Trigonal Mg2PBr from first principles

This crystal was built from Mg2AsBr (R3m; itself made from ZnSe by substitution) by replacing As by P.

Method
VASP relaxed the cell in PBE+D3(BJ), with PBE PAW potentials (Mg, P, Br), a 450 eV cutoff, Gaussian smearing of 0.02 eV. That geometry also served for G0W0@PBE (VASP). A copy was also relaxed with the machine-learned potential SevenNet-0+D3(BJ).

Computing times, on virtual CPUs of a shared server
Method | k-points | One run
PBE+D3(BJ) (VASP) | 8×8×8 | 42 s on 1 CPU
r2SCAN+rVV10 (VASP) | 8×8×8 | 3.4 min on 1 CPU
PBE0 (VASP) | 4×4×4 | 2 min on 1 CPU
G0W0@PBE (VASP) | 4×4×4 | 5.1 min on 12 CPUs
SevenNet-0+D3(BJ) | n/a | under 1 s on 1 CPU
One run is the wall time to compute the 4-atom cell from scratch, at fixed geometry with those k-points, plus any analysis of its bands, orbitals and charges, which differs between methods.

The G0W0@PBE gap is rough, as its k-mesh is coarse. The formation energy's elemental references include the Br2 molecule and orthorhombic P.

Structure
{"space_group": "R3m (No. 160, hexagonal axes)", "abc_angstrom": [4.237, 4.237, 20.433], "angles": [90, 90, 120], "sites": [["Mg", "3a", 0, 0, 0.0167], ["Mg", "3a", 0, 0, 0.4769], ["P", "3a", 0, 0, 0.1327], ["Br", "3a", 0, 0, 0.6237]]}

Stability
At 0 K, PBE+D3(BJ) finds no imaginary vibration at the zone centre, though SevenNet-0+D3(BJ) finds almost no stiffness against one strain.

Properties
Property | Method and value
Band gap (eV) | PBE+D3(BJ) gives 0.46, G0W0@PBE gives 1.48
Formation energy (eV/atom) | PBE+D3(BJ) gives −0.785, SevenNet-0+D3(BJ) gives −0.841
Volume per atom (Å³) | PBE+D3(BJ) gives 26.47, SevenNet-0+D3(BJ) gives 25.72
Bulk modulus (GPa) | PBE+D3(BJ) gives 32
Harmonic-mean electron mass (m_e) | PBE+D3(BJ) gives 0.189

In PBE+D3(BJ) the gap is direct; the valence edge is mainly P p; the conduction edge is mainly Br s and Mg s. The hybrid PBE0 in the program VASP disagrees on the band gap, giving 1.86 eV.